Computed properties of WSiC2 (Cm)

The starting structure is that of SiC (R3m), with half of the Si replaced by W in one ordered arrangement.

How was it computed?
Structure relaxed by r2SCAN in our DFT code. Relaxed separately: PBEsol (our DFT code).

Computing times, on virtual CPUs of a shared Intel Xeon (Granite Rapids) server
Method | k-points | One run
r2SCAN (our DFT code) | 10×6×10 | 2.6 min on 12 CPUs
r2SCAN (VASP) | 10×6×10 | not given
PBEsol (our DFT code) | 10×6×10 | 3.5 min on 6 CPUs
One run is the wall time to compute the 20-atom cell from scratch, at fixed geometry with those k-points, plus any analysis of its bands, orbitals and charges, which differs between methods.

A machine-learned potential finds that this structure, once disturbed, distorts and gains at least 7 meV per atom. The density of states is a broadened average over interpolated bands, and can be 20% or more from the value at the Fermi level itself. The formation energy's elemental references include diamond-cubic C. The k-mesh alone can make changes of about 3% in the density of states, so its trend here is hardly resolved. A review of the runs doubts the density of states, as the average over energy may be far from the value at the Fermi level itself, and can even change the other way.

Where are the atoms?
The crystal is monoclinic (Cm). Its primitive cell in extended XYZ format, in Å:
20
Lattice="0 3.0858 0 -0.3333 0 5.5911 13.4572 -1.5429 -0.0149" pbc="T T T"
C 8.286 0 2.378
C 10.873 1.543 1.761
C 2.643 1.543 1.222
C 5.141 0 0.262
C 0.028 0 0.289
C 7.736 1.543 5.004
C 10.46 0 4.35
C 2.444 0 3.823
C 4.997 1.543 3.096
C -0.071 1.543 2.886
Si 10.109 0 2.491
Si 12.738 1.543 2.003
Si 4.641 1.543 1.226
Si 4.368 0 3.974
Si 1.815 1.543 2.974
W 7.292 0 0.548
W 1.984 0 0.128
W 9.716 1.543 5.395
W 12.428 0 4.716
W 7.132 1.543 3.052

What does the calculation predict?
Method | Formation energy (eV/atom) | Volume per atom (Å³) | Density of states within 0.4 eV of E_F (states/eV per atom)
r2SCAN | 0.260 | 11.61 | 0.32
PBEsol | 0.317 | 11.51 | 0.34

It has no band gap in r2SCAN, and the states at the Fermi level are mainly W d.

What is known of its stability?
At 0 K, the machine-learned potential PET-OMAD-S finds no imaginary vibration in a supercell of 40 atoms. In r2SCAN it is unstable against its elements.